Relaxed structures: LaBiRuAlO6

Hydrostatic pressure was applied to LaBiRuAlO6. The atoms and the lattice relaxed at each pressure.

LaBiRuAlO6 (R3), spin-polarized, relaxed in rev-vdW-DF2 (VASP):
{"group": "R3", "cell": {"a": 5.602, "c": 12.923}, "sites": [["Al", "3a", 0, 0, 0.502], ["Bi", "3a", 0, 0, 0.2651], ["La", "3a", 0, 0, 0.754], ["O", "9b", 0.0162, 0.4372, 0.2492], ["O", "9b", 0.1139, 0.7496, 0.0767], ["Ru", "3a", 0, 0, 0.0011]]}

LaBiRuAlO6 (R3), spin-polarized, relaxed in BEEF-vdW (VASP):
{"group": "R3", "cell": {"a": 5.651, "c": 13.117}, "sites": [["Al", "3a", 0, 0, 0.5023], ["Bi", "3a", 0, 0, 0.2675], ["La", "3a", 0, 0, 0.7543], ["O", "9b", 0.017, 0.436, 0.2483], ["O", "9b", 0.1122, 0.747, 0.0768], ["Ru", "3a", 0, 0, 0.0004]]}

LaBiRuAlO6 (R3), spin-polarized, relaxed in r2SCAN+D3(BJ) (our DFT code):
{"group": "R3", "cell": {"a": 5.573, "c": 12.906}, "sites": [["Al", "3a", 0, 0, 0.5025], ["Bi", "3a", 0, 0, 0.2685], ["La", "3a", 0, 0, 0.7546], ["O", "9b", 0.0171, 0.4389, 0.2488], ["O", "9b", 0.117, 0.7512, 0.076], ["Ru", "3a", 0, 0, 0.0002]]}

LaBiRuAlO6 (R3), spin-polarized, relaxed in WC (SIESTA):
{"group": "R3", "cell": {"a": 5.585, "c": 12.862}, "sites": [["Al", "3a", 0, 0, 0.5014], ["Bi", "3a", 0, 0, 0.2607], ["La", "3a", 0, 0, 0.7531], ["O", "9b", 0.0143, 0.4391, 0.2496], ["O", "9b", 0.1139, 0.7528, 0.078], ["Ru", "3a", 0, 0, 0.0019]]}

LaBiRuAlO6 (R3), at 3 GPa, spin-polarized, relaxed in r2SCAN (our DFT code) (doubtful: two programs disagree under PBEsol):
{"group": "R3", "cell": {"a": 5.565, "c": 12.872}, "sites": [["Al", "3a", 0, 0, 0.5024], ["Bi", "3a", 0, 0, 0.2679], ["La", "3a", 0, 0, 0.7546], ["O", "9b", 0.0171, 0.4388, 0.2488], ["O", "9b", 0.1171, 0.7513, 0.0761], ["Ru", "3a", 0, 0, 0.0003]]}

LaBiRuAlO6 (R3), at 3 GPa, spin-polarized, relaxed in PBEsol (our DFT code) (doubtful: two programs disagree under PBEsol):
{"group": "R3", "cell": {"a": 5.544, "c": 12.741}, "sites": [["Al", "3a", 0, 0, 0.502], ["Bi", "3a", 0, 0, 0.2641], ["La", "3a", 0, 0, 0.7543], ["O", "9b", 0.0154, 0.4377, 0.2496], ["O", "9b", 0.1147, 0.7508, 0.0765], ["Ru", "3a", 0, 0, 0.0013]]}

LaBiRuAlO6 (R3), at 3 GPa, spin-polarized, relaxed in BEEF-vdW (VASP):
{"group": "R3", "cell": {"a": 5.623, "c": 13.007}, "sites": [["Al", "3a", 0, 0, 0.502], ["Bi", "3a", 0, 0, 0.2657], ["La", "3a", 0, 0, 0.7542], ["O", "9b", 0.0172, 0.4361, 0.2486], ["O", "9b", 0.1125, 0.7477, 0.0772], ["Ru", "3a", 0, 0, 0.0008]]}

LaBiRuAlO6 (R3), at 3 GPa, spin-polarized, relaxed in r2SCAN+D3(BJ) (our DFT code):
{"group": "R3", "cell": {"a": 5.549, "c": 12.814}, "sites": [["Al", "3a", 0, 0, 0.5023], ["Bi", "3a", 0, 0, 0.267], ["La", "3a", 0, 0, 0.7545], ["O", "9b", 0.0173, 0.4388, 0.249], ["O", "9b", 0.1172, 0.7516, 0.0763], ["Ru", "3a", 0, 0, 0.0005]]}

LaBiRuAlO6 (R3), at 6 GPa, spin-polarized, relaxed in r2SCAN (our DFT code) (doubtful: two programs disagree under PBEsol):
{"group": "R3", "cell": {"a": 5.542, "c": 12.785}, "sites": [["Al", "3a", 0, 0, 0.5022], ["Bi", "3a", 0, 0, 0.2665], ["La", "3a", 0, 0, 0.7545], ["O", "9b", 0.0173, 0.4388, 0.249], ["O", "9b", 0.1172, 0.7516, 0.0764], ["Ru", "3a", 0, 0, 0.0007]]}

LaBiRuAlO6 (R3), at 6 GPa, spin-polarized, relaxed in PBEsol (our DFT code) (doubtful: two programs disagree under PBEsol):
{"group": "R3", "cell": {"a": 5.522, "c": 12.655}, "sites": [["Al", "3a", 0, 0, 0.5018], ["Bi", "3a", 0, 0, 0.2627], ["La", "3a", 0, 0, 0.7543], ["O", "9b", 0.0156, 0.4378, 0.2498], ["O", "9b", 0.1149, 0.7511, 0.0768], ["Ru", "3a", 0, 0, 0.0016]]}

LaBiRuAlO6 (R3), at 6 GPa, spin-polarized, relaxed in BEEF-vdW (VASP):
{"group": "R3", "cell": {"a": 5.597, "c": 12.908}, "sites": [["Al", "3a", 0, 0, 0.5018], ["Bi", "3a", 0, 0, 0.2641], ["La", "3a", 0, 0, 0.7541], ["O", "9b", 0.0174, 0.4363, 0.2488], ["O", "9b", 0.1127, 0.7482, 0.0775], ["Ru", "3a", 0, 0, 0.0011]]}

LaBiRuAlO6 (R3), at 6 GPa, spin-polarized, relaxed in r2SCAN+D3(BJ) (our DFT code):
{"group": "R3", "cell": {"a": 5.527, "c": 12.73}, "sites": [["Al", "3a", 0, 0, 0.5021], ["Bi", "3a", 0, 0, 0.2656], ["La", "3a", 0, 0, 0.7545], ["O", "9b", 0.0175, 0.4388, 0.2491], ["O", "9b", 0.1173, 0.7519, 0.0765], ["Ru", "3a", 0, 0, 0.0008]]}

LaBiRuAlO6 (R3), at 12 GPa, spin-polarized, relaxed in r2SCAN (our DFT code) (doubtful: two programs disagree under PBEsol):
{"group": "R3", "cell": {"a": 5.5, "c": 12.631}, "sites": [["Al", "3a", 0, 0, 0.5019], ["Bi", "3a", 0, 0, 0.264], ["La", "3a", 0, 0, 0.7545], ["O", "9b", 0.0177, 0.4388, 0.2493], ["O", "9b", 0.1174, 0.7522, 0.0768], ["Ru", "3a", 0, 0, 0.0011]]}

LaBiRuAlO6 (R3), at 12 GPa, spin-polarized, relaxed in PBEsol (our DFT code) (doubtful: two programs disagree under PBEsol):
{"group": "R3", "cell": {"a": 5.482, "c": 12.504}, "sites": [["Al", "3a", 0, 0, 0.5016], ["Bi", "3a", 0, 0, 0.2603], ["La", "3a", 0, 0, 0.7544], ["O", "9b", 0.016, 0.438, 0.25], ["O", "9b", 0.1151, 0.7515, 0.0772], ["Ru", "3a", 0, 0, 0.002]]}

LaBiRuAlO6 (R3), at 12 GPa, spin-polarized, relaxed in rev-vdW-DF2 (VASP):
{"group": "R3", "cell": {"a": 5.513, "c": 12.583}, "sites": [["Al", "3a", 0, 0, 0.5015], ["Bi", "3a", 0, 0, 0.2597], ["La", "3a", 0, 0, 0.7541], ["O", "9b", 0.0169, 0.4377, 0.2498], ["O", "9b", 0.1146, 0.7509, 0.0777], ["Ru", "3a", 0, 0, 0.0021]]}

LaBiRuAlO6 (R3), at 12 GPa, spin-polarized, relaxed in BEEF-vdW (VASP):
{"group": "R3", "cell": {"a": 5.551, "c": 12.737}, "sites": [["Al", "3a", 0, 0, 0.5015], ["Bi", "3a", 0, 0, 0.2614], ["La", "3a", 0, 0, 0.7541], ["O", "9b", 0.0178, 0.4366, 0.2491], ["O", "9b", 0.1131, 0.749, 0.078], ["Ru", "3a", 0, 0, 0.0016]]}

LaBiRuAlO6 (R3), at 12 GPa, spin-polarized, relaxed in r2SCAN+D3(BJ) (our DFT code):
{"group": "R3", "cell": {"a": 5.487, "c": 12.582}, "sites": [["Al", "3a", 0, 0, 0.5019], ["Bi", "3a", 0, 0, 0.2632], ["La", "3a", 0, 0, 0.7545], ["O", "9b", 0.0179, 0.4389, 0.2494], ["O", "9b", 0.1175, 0.7524, 0.077], ["Ru", "3a", 0, 0, 0.0013]]}

LaBiRuAlO6 (R3), at 12 GPa, spin-polarized, relaxed in WC (SIESTA):
{"group": "R3", "cell": {"a": 5.497, "c": 12.56}, "sites": [["Al", "3a", 0, 0, 0.5011], ["Bi", "3a", 0, 0, 0.2563], ["La", "3a", 0, 0, 0.7533], ["O", "9b", 0.0153, 0.4405, 0.25], ["O", "9b", 0.115, 0.7542, 0.0789], ["Ru", "3a", 0, 0, 0.0025]]}
